Relaxed structures: CaRuBN

In CaRuBN, one N atom in 8 was replaced by C, O or P. All runs used one cell of 32 atoms, in which the atoms and the lattice relaxed.

CaRuBN (P4/nmm), relaxed in HSE03:
{"group": "P4/nmm", "origin": 2, "cell": {"a": 3.581, "c": 8.016}, "sites": [["B", "2c", 0.25, 0.25, 0.821], ["Ca", "2c", 0.25, 0.25, 0.3485], ["N", "2c", 0.25, 0.25, 0.6502], ["Ru", "2a", 0.25, 0.75, 0]]}

C substituting for N in CaRuBN (P4/nmm), 1 in 8, relaxed in r2SCAN:
{"group": "I4mm", "cell": {"a": 7.183, "c": 16.15}, "sites": [["B", "2a", 0, 0, 0.414], ["B", "2a", 0, 0, 0.9102], ["B", "4b", 0, 0.5, 0.4098], ["B", "8c", 0.2456, 0.2456, 0.5902], ["C", "2a", 0, 0, 0.3253], ["Ca", "2a", 0, 0, 0.1706], ["Ca", "2a", 0, 0, 0.6741], ["Ca", "4b", 0, 0.5, 0.1744], ["Ca", "8c", 0.2477, 0.2477, 0.8251], ["N", "2a", 0, 0, 0.8248], ["N", "4b", 0, 0.5, 0.3249], ["N", "8c", 0.2486, 0.2486, 0.6752], ["Ru", "8d", 0, 0.2497, 0.0002], ["Ru", "8d", 0, 0.253, 0.5]]}

C substituting for N in CaRuBN (P4/nmm), 1 in 8, relaxed in PBEsol:
{"group": "I4mm", "cell": {"a": 7.148, "c": 16.008}, "sites": [["B", "2a", 0, 0, 0.415], ["B", "2a", 0, 0, 0.9109], ["B", "4b", 0, 0.5, 0.4102], ["B", "8c", 0.2463, 0.2463, 0.5897], ["C", "2a", 0, 0, 0.3249], ["Ca", "2a", 0, 0, 0.1702], ["Ca", "2a", 0, 0, 0.6736], ["Ca", "4b", 0, 0.5, 0.1741], ["Ca", "8c", 0.2475, 0.2475, 0.8253], ["N", "2a", 0, 0, 0.8243], ["N", "4b", 0, 0.5, 0.3241], ["N", "8c", 0.2486, 0.2486, 0.676], ["Ru", "8d", 0, 0.2501, 0.0003], ["Ru", "8d", 0, 0.253, 0.4998]]}

C substituting for N in CaRuBN (P4/nmm), 1 in 8, relaxed in HSE03:
{"group": "I4mm", "cell": {"a": 7.171, "c": 16.13}, "sites": [["B", "2a", 0, 0, 0.4141], ["B", "2a", 0, 0, 0.9108], ["B", "4b", 0, 0.5, 0.4103], ["B", "8c", 0.2447, 0.2447, 0.5897], ["C", "2a", 0, 0, 0.326], ["Ca", "2a", 0, 0, 0.1705], ["Ca", "2a", 0, 0, 0.6742], ["Ca", "4b", 0, 0.5, 0.1745], ["Ca", "8c", 0.2473, 0.2473, 0.8251], ["N", "2a", 0, 0, 0.8255], ["N", "4b", 0, 0.5, 0.3257], ["N", "8c", 0.2484, 0.2484, 0.6745], ["Ru", "8d", 0, 0.2499, 0.0002], ["Ru", "8d", 0, 0.2532, 0.5]]}

C substituting for N in CaRuBN (P4/nmm), 1 in 8, relaxed in HSE06:
{"group": "I4mm", "cell": {"a": 7.166, "c": 16.133}, "sites": [["B", "2a", 0, 0, 0.414], ["B", "2a", 0, 0, 0.9108], ["B", "4b", 0, 0.5, 0.4103], ["B", "8c", 0.2443, 0.2443, 0.5897], ["C", "2a", 0, 0, 0.3261], ["Ca", "2a", 0, 0, 0.1704], ["Ca", "2a", 0, 0, 0.6743], ["Ca", "4b", 0, 0.5, 0.1745], ["Ca", "8c", 0.247, 0.247, 0.8251], ["N", "2a", 0, 0, 0.8255], ["N", "4b", 0, 0.5, 0.3257], ["N", "8c", 0.2485, 0.2485, 0.6744], ["Ru", "8d", 0, 0.2501, 0.0002], ["Ru", "8d", 0, 0.2534, 0.5]]}

O substituting for N in CaRuBN (P4/nmm), 1 in 8, relaxed in r2SCAN:
{"group": "I4mm", "cell": {"a": 7.188, "c": 15.942}, "sites": [["B", "2a", 0, 0, 0.4164], ["B", "2a", 0, 0, 0.9099], ["B", "4b", 0, 0.5, 0.4099], ["B", "8c", 0.2493, 0.2493, 0.0895], ["Ca", "2a", 0, 0, 0.1717], ["Ca", "2a", 0, 0, 0.6728], ["Ca", "4b", 0, 0.5, 0.1737], ["Ca", "8c", 0.2472, 0.2472, 0.8264], ["N", "2a", 0, 0, 0.8234], ["N", "4b", 0, 0.5, 0.3234], ["N", "8c", 0.2485, 0.2485, 0.1761], ["O", "2a", 0, 0, 0.328], ["Ru", "8d", 0, 0.2495, 0.9996], ["Ru", "8d", 0, 0.2521, 0.4994]]}

O substituting for N in CaRuBN (P4/nmm), 1 in 8, relaxed in PBEsol:
{"group": "I4mm", "cell": {"a": 7.152, "c": 15.829}, "sites": [["B", "2a", 0, 0, 0.4161], ["B", "2a", 0, 0, 0.9101], ["B", "4b", 0, 0.5, 0.4102], ["B", "8c", 0.2492, 0.2492, 0.0892], ["Ca", "2a", 0, 0, 0.1718], ["Ca", "2a", 0, 0, 0.6725], ["Ca", "4b", 0, 0.5, 0.1734], ["Ca", "8c", 0.247, 0.247, 0.8266], ["N", "2a", 0, 0, 0.8226], ["N", "4b", 0, 0.5, 0.3227], ["N", "8c", 0.2485, 0.2485, 0.1768], ["O", "2a", 0, 0, 0.3272], ["Ru", "8d", 0, 0.2497, 0.9996], ["Ru", "8d", 0, 0.252, 0.4995]]}

O substituting for N in CaRuBN (P4/nmm), 1 in 8, relaxed in HSE03:
{"group": "I4mm", "cell": {"a": 7.179, "c": 15.904}, "sites": [["B", "2a", 0, 0, 0.4178], ["B", "2a", 0, 0, 0.9102], ["B", "4b", 0, 0.5, 0.4105], ["B", "8c", 0.2499, 0.2499, 0.0889], ["Ca", "2a", 0, 0, 0.1711], ["Ca", "2a", 0, 0, 0.6728], ["Ca", "4b", 0, 0.5, 0.1737], ["Ca", "8c", 0.2474, 0.2474, 0.8263], ["N", "2a", 0, 0, 0.8238], ["N", "4b", 0, 0.5, 0.324], ["N", "8c", 0.2483, 0.2483, 0.1754], ["O", "2a", 0, 0, 0.3295], ["Ru", "8d", 0, 0.2496, 0.9995], ["Ru", "8d", 0, 0.2528, 0.4995]]}

O substituting for N in CaRuBN (P4/nmm), 1 in 8, relaxed in HSE06:
{"group": "I4mm", "cell": {"a": 7.174, "c": 15.903}, "sites": [["B", "2a", 0, 0, 0.4181], ["B", "2a", 0, 0, 0.9101], ["B", "4b", 0, 0.5, 0.4105], ["B", "8c", 0.2499, 0.2499, 0.5888], ["Ca", "2a", 0, 0, 0.171], ["Ca", "2a", 0, 0, 0.6728], ["Ca", "4b", 0, 0.5, 0.1737], ["Ca", "8c", 0.2475, 0.2475, 0.8263], ["N", "2a", 0, 0, 0.8239], ["N", "4b", 0, 0.5, 0.3241], ["N", "8c", 0.2483, 0.2483, 0.1753], ["O", "2a", 0, 0, 0.3297], ["Ru", "8d", 0, 0.2497, 0.9994], ["Ru", "8d", 0, 0.2532, 0.4995]]}

P substituting for N in CaRuBN (P4/nmm), 1 in 8, relaxed in r2SCAN:
{"group": "I4", "cell": {"a": 7.309, "c": 16.125}, "sites": [["B", "2a", 0, 0, 0.5198], ["B", "2a", 0, 0, 0.9091], ["B", "4b", 0, 0.5, 0.4014], ["B", "8c", 0.2366, 0.2491, 0.0875], ["Ca", "2a", 0, 0, 0.1549], ["Ca", "2a", 0, 0, 0.6742], ["Ca", "4b", 0, 0.5, 0.1666], ["Ca", "8c", 0.2379, 0.2382, 0.8202], ["N", "2a", 0, 0, 0.8213], ["N", "4b", 0, 0.5, 0.3163], ["N", "8c", 0.2435, 0.2515, 0.1726], ["P", "2a", 0, 0, 0.3973], ["Ru", "8c", 0.053, 0.7345, 0.4894], ["Ru", "8c", 0.0572, 0.7521, 0.9906]]}

P substituting for N in CaRuBN (P4/nmm), 1 in 8, relaxed in PBEsol:
{"group": "I4", "cell": {"a": 7.262, "c": 16.048}, "sites": [["B", "2a", 0, 0, 0.5216], ["B", "2a", 0, 0, 0.9091], ["B", "4b", 0, 0.5, 0.4018], ["B", "8c", 0.2377, 0.2492, 0.0874], ["Ca", "2a", 0, 0, 0.1541], ["Ca", "2a", 0, 0, 0.6749], ["Ca", "4b", 0, 0.5, 0.1663], ["Ca", "8c", 0.2379, 0.2385, 0.82], ["N", "2a", 0, 0, 0.8206], ["N", "4b", 0, 0.5, 0.3158], ["N", "8c", 0.244, 0.2512, 0.1732], ["P", "2a", 0, 0, 0.3977], ["Ru", "8c", 0.0534, 0.7345, 0.4893], ["Ru", "8c", 0.0572, 0.7522, 0.9902]]}

P substituting for N in CaRuBN (P4/nmm), 1 in 8, relaxed in HSE03:
{"group": "I4", "cell": {"a": 7.296, "c": 16.083}, "sites": [["B", "2a", 0, 0, 0.5206], ["B", "2a", 0, 0, 0.909], ["B", "4b", 0, 0.5, 0.4019], ["B", "8c", 0.2389, 0.2497, 0.0869], ["Ca", "2a", 0, 0, 0.1544], ["Ca", "2a", 0, 0, 0.6747], ["Ca", "4b", 0, 0.5, 0.1667], ["Ca", "8c", 0.2379, 0.2383, 0.8204], ["N", "2a", 0, 0, 0.8214], ["N", "4b", 0, 0.5, 0.3169], ["N", "8c", 0.2439, 0.2512, 0.1719], ["P", "2a", 0, 0, 0.3985], ["Ru", "8c", 0.0518, 0.735, 0.4897], ["Ru", "8c", 0.0576, 0.7525, 0.9903]]}

P substituting for N in CaRuBN (P4/nmm), 1 in 8, relaxed in HSE06:
{"group": "I4", "cell": {"a": 7.29, "c": 16.09}, "sites": [["B", "2a", 0, 0, 0.5208], ["B", "2a", 0, 0, 0.9089], ["B", "4b", 0, 0.5, 0.402], ["B", "8c", 0.2403, 0.2497, 0.0869], ["Ca", "2a", 0, 0, 0.1543], ["Ca", "2a", 0, 0, 0.6749], ["Ca", "4b", 0, 0.5, 0.1669], ["Ca", "8c", 0.2379, 0.2384, 0.8204], ["N", "2a", 0, 0, 0.8212], ["N", "4b", 0, 0.5, 0.317], ["N", "8c", 0.2441, 0.251, 0.1718], ["P", "2a", 0, 0, 0.3989], ["Ru", "8c", 0.0516, 0.735, 0.4897], ["Ru", "8c", 0.0585, 0.7529, 0.99]]}
